Computed properties of Hf2ZrNbN4 (P4mm)

This crystal was modelled from Hf2ZrTiN4 (P4mm; itself made from ZrN by substitution) by replacing Ti by Nb.

Method
Our DFT code relaxed the cell in PBEsol, with our DFT code's soft PAW datasets, plane waves to 420 eV, Gaussian smearing of 0.1 eV. A copy was also relaxed with the machine-learned potential PET-OMat-S.

Computing times, on virtual CPUs of a shared AMD EPYC server
Method | k-points | One run
PBEsol (our DFT code) | 11×11×4 | 40 s on 1 CPU
r2SCAN (Quantum ESPRESSO) | 11×11×4 | not given
v2-sregTM (VASP) | 11×11×4 | not given
HSE06 (our DFT code) | 9×9×3 | 50 s on 4 CPUs
PET-OMat-S | n/a | under 1 s on 1 CPU
PBEsol+DMFT (w2dynamics) | 14×14×4 | not given
One run is the wall time to compute the 8-atom cell from scratch, at fixed geometry with those k-points, plus any analysis of its bands, orbitals and charges, which differs between methods. DMFT's k-points and times are for primitive cells, which can have fewer atoms, and one run covers its bands and all the iterations of its loop.

A machine-learned potential finds that this structure, once disturbed, distorts and gains at least 6 meV per atom. The density of states is a broadened average over interpolated bands, and can be 20% or more from the value at the Fermi level itself.

Structure
The crystal is tetragonal (P4mm). Its primitive cell in extended XYZ format, in Å:
8
Lattice="3.1688 0 0 0 3.1688 0 0 0 8.9939" pbc="T T T"
N 0 0 8.985
N 1.584 1.584 2.228
N 0 0 4.51
N 1.584 1.584 6.765
Nb 0 0 2.263
Zr 1.584 1.584 4.43
Hf 0 0 6.736
Hf 1.584 1.584 0.059

Stability
At 0 K, PBEsol finds no imaginary vibration at the zone centre, though PET-OMat-S finds it unstable, with imaginary vibration in a supercell of 32 atoms (down to 135i cm⁻¹).

Properties
Property | Method and value
Formation energy (eV/atom) | PBEsol gives −1.715, PET-OMat-S gives −1.606
Volume per atom (Å³) | PBEsol gives 11.29, PET-OMat-S gives 11.66
Bulk modulus (GPa) | PBEsol gives 287, PET-OMat-S gives 255
Density of states at E_F (states/eV per atom) | PBEsol gives 0.35
Shear modulus (GPa) | PBEsol gives 162, PET-OMat-S gives 128
Debye temperature from elasticity (K) | PBEsol gives 567, PET-OMat-S gives 508
Highest phonon at Γ (cm⁻¹) | PBEsol gives 606, PET-OMat-S gives 566

It has no band gap in PBEsol, and the states at the Fermi level are mainly Nb d and Hf d. It has none in HSE06 either. Dynamical mean-field theory (PBEsol+DMFT in w2dynamics; U = 3.1 eV and J = 0.48 eV on Nb d; a static U of 6 eV on N p) describes the paramagnet at 600 K. Such results depend on U and J, and some true Mott insulators stay metals. The paramagnet is a Fermi liquid. It has a mass enhancement of 1.1 and no large unscreened d moment.